Trigonal Hg2Mg6S7Se from first principles

Hg2Mg6S7Se was built from Pb2Cd6S7Se (P3m1; itself made from CdS by substitution) by replacing Pb by Hg, then replacing Cd by Mg.

Method
The geometry is from r2SCAN (VASP, 500 eV cutoff) under symmetry constraints. Single-point runs followed with the hybrid HSE06 (VASP). Values from PBEsol (VASP) follow a separate relaxation.

Computing times, on virtual CPUs of a shared AMD EPYC server
Method | k-points | One run
r2SCAN (VASP) | 9×9×1 | 4.2 min on 8 CPUs
PBEsol (VASP) | 9×9×1 | 2.7 min on 2 CPUs
HSE06 (VASP) | 4×4×1 | 3.8 min on 16 CPUs
One run is the wall time to compute the 16-atom cell from scratch, at fixed geometry with those k-points, plus any analysis of its bands, orbitals and charges, which differs between methods. Semilocal runs correct the energies, forces and stresses of HSE06 (VASP) for a coarse k-mesh, and a single run's time leaves them out.

Spin-orbit coupling is left out of the properties listed below, though the crystal holds Hg. The formation energy's elemental references include the S8 molecule. The HSE06 k-mesh is coarse, which can put its gap about 0.05 eV off.

Structure
The crystal is trigonal (P3m1). Its primitive cell in POSCAR format:
Hg2Mg6S7Se
1.0
0 -3.5429 2.0455
0 3.5429 2.0455
-26.3578 0 0
S Se Mg Hg
7 1 6 2
Direct
0 0 0.2205
0.6667 0.3333 0.0999
0 0 0.4748
0.6667 0.3333 0.3412
0 0 0.7152
0.6667 0.3333 0.5946
0.6667 0.3333 0.8359
0 0 0.9732
0 0 0.1277
0.6667 0.3333 0.0069
0.6667 0.3333 0.2479
0 0 0.6223
0.6667 0.3333 0.5016
0.6667 0.3333 0.7427
0 0 0.3775
0 0 0.872

Properties
Property | Method and value
Band gap (eV) | r2SCAN gives 1.55, HSE06 gives 2.16, PBEsol gives 1.10
Formation energy (eV/atom) | r2SCAN gives −1.267, PBEsol gives −1.081
Volume per atom (Å³) | r2SCAN gives 23.88, PBEsol gives 23.68
Harmonic-mean electron mass (m_e) | r2SCAN gives 0.232, HSE06 gives 0.231, PBEsol gives 0.180

In r2SCAN the gap is direct; the valence edge is mainly S p and Hg d; the conduction edge is mainly Hg s and S s.

Stability
At 0 K, the machine-learned potential MACE-MPA-0 finds no imaginary vibration in a supercell of 64 atoms.